Relaxed structures: AgGaS2

Biaxial strain was applied to AgGaS2 in the (100) plane. Positive strain is tensile. The atoms and the rest of the lattice relaxed, so that the only stress is the imposed one.

AgGaS2 (I-42d), -1.6% biaxial strain in the (100) plane, relaxed in HSE06 (VASP):
{"group": "I2_12_12_1", "cell": {"a": 5.671, "b": 5.882, "c": 10.284}, "sites": [["Ag", "4c", 0, 0.25, 0.6217], ["Ga", "4c", 0, 0.25, 0.1266], ["S", "4a", 0.2118, 0.5, 0.25], ["S", "4b", 0.25, 0.0424, 0]]}

AgGaS2 (I-42d), -1.6% biaxial strain in the (100) plane, relaxed in PBEsol (VASP):
{"group": "I2_12_12_1", "cell": {"a": 5.56, "b": 5.773, "c": 10.318}, "sites": [["Ag", "4c", 0, 0.25, 0.6217], ["Ga", "4c", 0, 0.25, 0.1267], ["S", "4a", 0.2207, 0.5, 0.25], ["S", "4b", 0.25, 0.0343, 0]]}

AgGaS2 (I-42d), -1.6% biaxial strain in the (100) plane, relaxed in r2SCAN (VASP):
{"group": "I2_12_12_1", "cell": {"a": 5.657, "b": 5.872, "c": 10.235}, "sites": [["Ag", "4c", 0, 0.25, 0.621], ["Ga", "4c", 0, 0.25, 0.1268], ["S", "4a", 0.2139, 0.5, 0.25], ["S", "4b", 0.25, 0.0411, 0]]}

AgGaS2 (I-42d), -0.8% biaxial strain in the (100) plane, relaxed in HSE06 (VASP):
{"group": "I2_12_12_1", "cell": {"a": 5.717, "b": 5.824, "c": 10.367}, "sites": [["Ag", "4c", 0, 0.25, 0.6234], ["Ga", "4c", 0, 0.25, 0.1257], ["S", "4a", 0.2105, 0.5, 0.25], ["S", "4b", 0.25, 0.0415, 0]]}

AgGaS2 (I-42d), -0.8% biaxial strain in the (100) plane, relaxed in PBEsol (VASP):
{"group": "I2_12_12_1", "cell": {"a": 5.605, "b": 5.712, "c": 10.402}, "sites": [["Ag", "4c", 0, 0.25, 0.6236], ["Ga", "4c", 0, 0.25, 0.1257], ["S", "4a", 0.2192, 0.5, 0.25], ["S", "4b", 0.25, 0.033, 0]]}

AgGaS2 (I-42d), -0.8% biaxial strain in the (100) plane, relaxed in r2SCAN (VASP):
{"group": "I2_12_12_1", "cell": {"a": 5.703, "b": 5.81, "c": 10.319}, "sites": [["Ag", "4c", 0, 0.25, 0.6231], ["Ga", "4c", 0, 0.25, 0.1258], ["S", "4a", 0.2125, 0.5, 0.25], ["S", "4b", 0.25, 0.0399, 0]]}

AgGaS2 (I-42d), +0.8% biaxial strain in the (100) plane, relaxed in HSE06 (VASP):
{"group": "I2_12_12_1", "cell": {"a": 5.707, "b": 5.81, "c": 10.534}, "sites": [["Ag", "4c", 0, 0.25, 0.6236], ["Ga", "4c", 0, 0.25, 0.1257], ["S", "4a", 0.21, 0, 0.25], ["S", "4b", 0.25, 0.4582, 0]]}

AgGaS2 (I-42d), +0.8% biaxial strain in the (100) plane, relaxed in PBEsol (VASP):
{"group": "I2_12_12_1", "cell": {"a": 5.588, "b": 5.695, "c": 10.57}, "sites": [["Ag", "4c", 0, 0.25, 0.6237], ["Ga", "4c", 0, 0.25, 0.1257], ["S", "4a", 0.2191, 0, 0.25], ["S", "4b", 0.25, 0.467, 0]]}

AgGaS2 (I-42d), +0.8% biaxial strain in the (100) plane, relaxed in r2SCAN (VASP):
{"group": "I2_12_12_1", "cell": {"a": 5.689, "b": 5.795, "c": 10.485}, "sites": [["Ag", "4c", 0, 0.25, 0.6234], ["Ga", "4c", 0, 0.25, 0.1257], ["S", "4a", 0.2121, 0, 0.25], ["S", "4b", 0.25, 0.46, 0]]}

AgGaS2 (I-42d), +1.6% biaxial strain in the (100) plane, relaxed in HSE06 (VASP):
{"group": "I2_12_12_1", "cell": {"a": 5.649, "b": 5.856, "c": 10.618}, "sites": [["Ag", "4c", 0, 0.25, 0.6222], ["Ga", "4c", 0, 0.25, 0.1263], ["S", "4a", 0.2107, 0, 0.25], ["S", "4b", 0.25, 0.4571, 0]]}

AgGaS2 (I-42d), +1.6% biaxial strain in the (100) plane, relaxed in PBEsol (VASP):
{"group": "I2_12_12_1", "cell": {"a": 5.527, "b": 5.741, "c": 10.654}, "sites": [["Ag", "4c", 0, 0.25, 0.6223], ["Ga", "4c", 0, 0.25, 0.1264], ["S", "4a", 0.2201, 0, 0.25], ["S", "4b", 0.25, 0.4659, 0]]}

AgGaS2 (I-42d), +1.6% biaxial strain in the (100) plane, relaxed in r2SCAN (VASP):
{"group": "I2_12_12_1", "cell": {"a": 5.627, "b": 5.841, "c": 10.568}, "sites": [["Ag", "4c", 0, 0.25, 0.6217], ["Ga", "4c", 0, 0.25, 0.1264], ["S", "4a", 0.213, 0, 0.25], ["S", "4b", 0.25, 0.4589, 0]]}

AgGaS2 (I-42d), +1.6% biaxial strain in the (100) plane, other dimensions held, relaxed in HSE06 (VASP):
{"group": "I2_12_12_1", "cell": {"a": 5.763, "b": 5.856, "c": 10.618}, "sites": [["Ag", "4c", 0, 0.25, 0.6239], ["Ga", "4c", 0, 0.25, 0.1255], ["S", "4a", 0.2081, 0, 0.25], ["S", "4b", 0.25, 0.4566, 0]]}

AgGaS2 (I-42d), +1.6% biaxial strain in the (100) plane, other dimensions held, relaxed in PBEsol (VASP):
{"group": "I2_12_12_1", "cell": {"a": 5.65, "b": 5.741, "c": 10.654}, "sites": [["Ag", "4c", 0, 0.25, 0.6239], ["Ga", "4c", 0, 0.25, 0.1255], ["S", "4a", 0.2178, 0, 0.25], ["S", "4b", 0.25, 0.4661, 0]]}

AgGaS2 (I-42d), +1.6% biaxial strain in the (100) plane, other dimensions held, relaxed in r2SCAN (VASP):
{"group": "I2_12_12_1", "cell": {"a": 5.749, "b": 5.841, "c": 10.568}, "sites": [["Ag", "4c", 0, 0.25, 0.6238], ["Ga", "4c", 0, 0.25, 0.1255], ["S", "4a", 0.2103, 0, 0.25], ["S", "4b", 0.25, 0.4587, 0]]}
